Cubic NbSnO4 from first principles

This crystal was built from WSnO4 (P213) by replacing W by Nb.

The DFT code relaxed the cell in r2SCAN, with the DFT code's soft PAW datasets, plane waves to 500 eV, Gaussian smearing of 0.1 eV. A copy was also relaxed with the hybrid HSE06, the machine-learned potential CHGNet 0.3.0 and r2SCAN+rVV10.

Computing times, on virtual CPUs of a shared Intel Xeon server
Method | k-points | One run
r2SCAN | 4×4×4 | 1.9 min on 1 CPU
r2SCAN+rVV10 | 4×4×4 | 77 s on 1 CPU
HSE06 | 4×4×4 | 3.4 min on 6 CPUs
CHGNet 0.3.0 | n/a | under 1 s on 1 CPU
One run is the wall time to compute the 24-atom cell from scratch, at fixed geometry with those k-points, plus any analysis of its bands, orbitals and charges, which differs between methods.

A machine-learned potential finds that this structure, once disturbed, distorts and gains at least 156 meV per atom. HSE06 tends to make a metal's bands too wide and its moments too large, so a GGA is often nearer to measurement. The density of states is a broadened average over interpolated bands, and can be 20% or more from the value at the Fermi level itself.

{"space_group": "P213 (No. 198)", "abc_angstrom": [7.06, 7.06, 7.06], "angles": [90, 90, 90], "sites": [["O", "4a", 0.1741, 0.3259, 0.6741], ["O", "12b", 0.0567, 0.3845, 0.2814], ["Sn", "4a", 0.337, 0.337, 0.337], ["Nb", "4a", 0.1711, 0.8289, 0.3289]]}

At 0 K, r2SCAN finds it unstable, with imaginary vibration at the zone centre (down to 147i cm⁻¹).

Property | r2SCAN | HSE06 | CHGNet 0.3.0 | r2SCAN+rVV10
Formation energy (eV/atom) | −2.063 | −1.889 | n/a | −2.105
Volume per atom (Å³) | 14.67 | 15.01 | 17.52 | 14.26
Bulk modulus (GPa) | n/a | n/a | 20 | n/a
Density of states within 0.4 eV of E_F (states/eV per atom) | 0.20 | 0.15 | n/a | 0.20
Highest phonon at Γ (cm⁻¹) | 905 | n/a | 852 | n/a

It has no band gap in r2SCAN, and the states at the Fermi level are mainly O p and Sn s. It has none in HSE06 either.